Relaxed structures: ZrTaN2

Films of ZrTaN2 with (11-20) faces were cut to different thicknesses. Each has the bulk's composition, and bare surfaces. The in-plane lattice was held at the bulk's, and all atoms relaxed.

The (11-20) surface of ZrTaN2 (P-6m2), 4.6 Å film, relaxed in PBE:
12
Lattice="5.306 0 0 0 5.5842 0 0 0 16.0634" pbc="T T F"
Zr 0.617 2.792 6.524
N 4.409 1.349 6.585
N 4.409 4.235 6.585
Ta 2.968 0 6.663
Ta 0.144 0 8.032
N 1.73 1.374 8.032
Zr 3.426 2.792 8.032
N 1.73 4.21 8.032
Ta 2.968 0 9.4
N 4.409 1.349 9.478
Zr 0.617 2.792 9.54
N 4.409 4.235 9.478

The (11-20) surface of ZrTaN2 (P-6m2), 6.1 Å film, relaxed in PBE:
16
Lattice="5.306 0 0 0 5.5842 0 0 0 17.5952" pbc="T T F"
Zr 0.618 2.792 6.494
N 4.414 1.345 6.595
N 4.414 4.239 6.595
Ta 2.937 0 6.678
Ta 0.088 0 8.014
N 1.759 1.347 7.955
Zr 3.466 2.792 8.015
N 1.759 4.237 7.955
Ta 2.741 0 9.581
N 4.412 1.347 9.64
Zr 0.813 2.792 9.581
N 4.412 4.237 9.64
Ta 0.284 0 10.917
N 1.761 1.345 11.001
N 1.761 4.239 11.001
Zr 3.271 2.792 11.101

The (11-20) surface of ZrTaN2 (P-6m2), 7.7 Å film, relaxed in PBE:
20
Lattice="5.306 0 0 0 5.5842 0 0 0 19.1269" pbc="T T F"
Zr 0.625 2.792 6.477
N 4.424 1.336 6.599
N 4.424 4.249 6.599
Ta 2.923 0 6.66
N 1.764 1.337 7.967
Zr 3.476 2.792 7.982
N 1.764 4.247 7.967
Ta 0.072 0 8.054
Ta 2.683 0 9.563
N 4.422 1.332 9.563
Zr 0.821 2.792 9.563
N 4.422 4.252 9.563
Ta 0.072 0 11.073
Zr 3.476 2.792 11.145
N 1.764 1.337 11.16
N 1.764 4.247 11.16
Ta 2.923 0 12.467
N 4.424 1.336 12.527
N 4.424 4.249 12.527
Zr 0.625 2.792 12.65

The (11-20) surface of ZrTaN2 (P-6m2), 9.2 Å film, relaxed in PBE:
24
Lattice="5.306 0 0 0 5.5842 0 0 0 20.6586" pbc="T T F"
Zr 0.616 2.792 6.466
N 4.415 1.34 6.587
N 4.415 4.244 6.587
Ta 2.914 0 6.671
Ta 0.058 0 8.043
N 1.765 1.339 7.966
Zr 3.486 2.792 7.99
N 1.765 4.245 7.966
Zr 0.861 2.792 9.533
Ta 2.676 0 9.581
N 4.432 1.328 9.577
N 4.432 4.256 9.577
Ta 0.023 0 11.078
N 1.779 1.328 11.082
Zr 3.514 2.792 11.126
N 1.779 4.256 11.082
Ta 2.712 0 12.616
N 4.418 1.339 12.692
Zr 0.833 2.792 12.668
N 4.418 4.245 12.692
Ta 0.261 0 13.987
N 1.762 1.34 14.072
N 1.762 4.244 14.072
Zr 3.269 2.792 14.192
